Relaxed structures: AgAlS2

Biaxial strain was applied to AgAlS2 in the (11-20) plane. Positive strain is tensile. The atoms and the rest of the lattice relaxed, so that the only stress is the imposed one.

AgAlS2 (P3m1), relaxed in PBEsol (VASP):
{"group": "P3m1", "cell": {"a": 3.495, "c": 6.753}, "sites": [["Ag", "1a", 0, 0, 0.0007], ["Al", "1b", "1/3", "2/3", 0.463], ["S", "1a", 0, 0, 0.6469], ["S", "1c", "2/3", "1/3", 0.2544]]}

AgAlS2 (P3m1), -0.75% biaxial strain in the (11-20) plane, relaxed in PBEsol (VASP):
{"group": "Cm", "cell": {"a": 6.008, "b": 3.518, "c": 6.702, "beta": 90.0}, "sites": [["Ag", "2a", 0.0043, 0, 0.0015], ["Al", "2a", 0.3325, 0, 0.4629], ["S", "2a", 0.1648, 0.5, 0.2536], ["S", "2a", 0.4983, 0.5, 0.647]]}

AgAlS2 (P3m1), -0.75% biaxial strain in the (11-20) plane, relaxed in LDA (SIESTA):
{"group": "Cm", "cell": {"a": 5.96, "b": 3.49, "c": 6.687, "beta": 90.0}, "sites": [["Ag", "2a", 0.0047, 0, 0.0018], ["Al", "2a", 0.3323, 0, 0.4633], ["S", "2a", 0.1651, 0.5, 0.2528], ["S", "2a", 0.4979, 0.5, 0.6472]]}

AgAlS2 (P3m1), +0.75% biaxial strain in the (11-20) plane, relaxed in PBEsol (VASP):
{"group": "Cm", "cell": {"a": 6.099, "b": 3.475, "c": 6.803, "beta": 90.0}, "sites": [["Ag", "2a", 0.0043, 0, 0.0001], ["Al", "2a", 0.166, 0.5, 0.5369], ["S", "2a", 0.3312, 0, 0.7448], ["S", "2a", 0.4985, 0.5, 0.3532]]}

AgAlS2 (P3m1), +0.75% biaxial strain in the (11-20) plane, relaxed in LDA (SIESTA):
{"group": "Cm", "cell": {"a": 6.05, "b": 3.446, "c": 6.788, "beta": 90.0}, "sites": [["Ag", "2a", 0.005, 0, 0.9996], ["Al", "2a", 0.1657, 0.5, 0.5365], ["S", "2a", 0.3313, 0, 0.7459], ["S", "2a", 0.498, 0.5, 0.3529]]}

AgAlS2 (P3m1), +1.5% biaxial strain in the (11-20) plane, relaxed in PBEsol (VASP):
{"group": "Cm", "cell": {"a": 6.144, "b": 3.456, "c": 6.854, "beta": 90.0}, "sites": [["Ag", "2a", 0.0096, 0, 0.0009], ["Al", "2a", 0.1652, 0.5, 0.5367], ["S", "2a", 0.3283, 0, 0.744], ["S", "2a", 0.497, 0.5, 0.3534]]}

AgAlS2 (P3m1), +1.5% biaxial strain in the (11-20) plane, relaxed in LDA (SIESTA):
{"group": "Cm", "cell": {"a": 6.095, "b": 3.427, "c": 6.839, "beta": 90.0}, "sites": [["Ag", "2a", 0.0081, 0, 0.0003], ["Al", "2a", 0.1653, 0.5, 0.5364], ["S", "2a", 0.3298, 0, 0.7451], ["S", "2a", 0.4969, 0.5, 0.3531]]}

AgAlS2 (P3m1), +1.5% biaxial strain in the (11-20) plane, other dimensions held, relaxed in PBEsol (VASP):
{"group": "Cm", "cell": {"a": 6.144, "b": 3.495, "c": 6.854, "beta": 90.0}, "sites": [["Ag", "2a", 0.0064, 0, 0.0005], ["Al", "2a", 0.1656, 0.5, 0.5367], ["S", "2a", 0.3298, 0, 0.7439], ["S", "2a", 0.4981, 0.5, 0.3539]]}

AgAlS2 (P3m1), +1.5% biaxial strain in the (11-20) plane, other dimensions held, relaxed in LDA (SIESTA):
{"group": "Cm", "cell": {"a": 6.095, "b": 3.467, "c": 6.839, "beta": 90.0}, "sites": [["Ag", "2a", 0.0044, 0, 0.9998], ["Al", "2a", 0.166, 0.5, 0.5364], ["S", "2a", 0.3312, 0, 0.7451], ["S", "2a", 0.4984, 0.5, 0.3536]]}
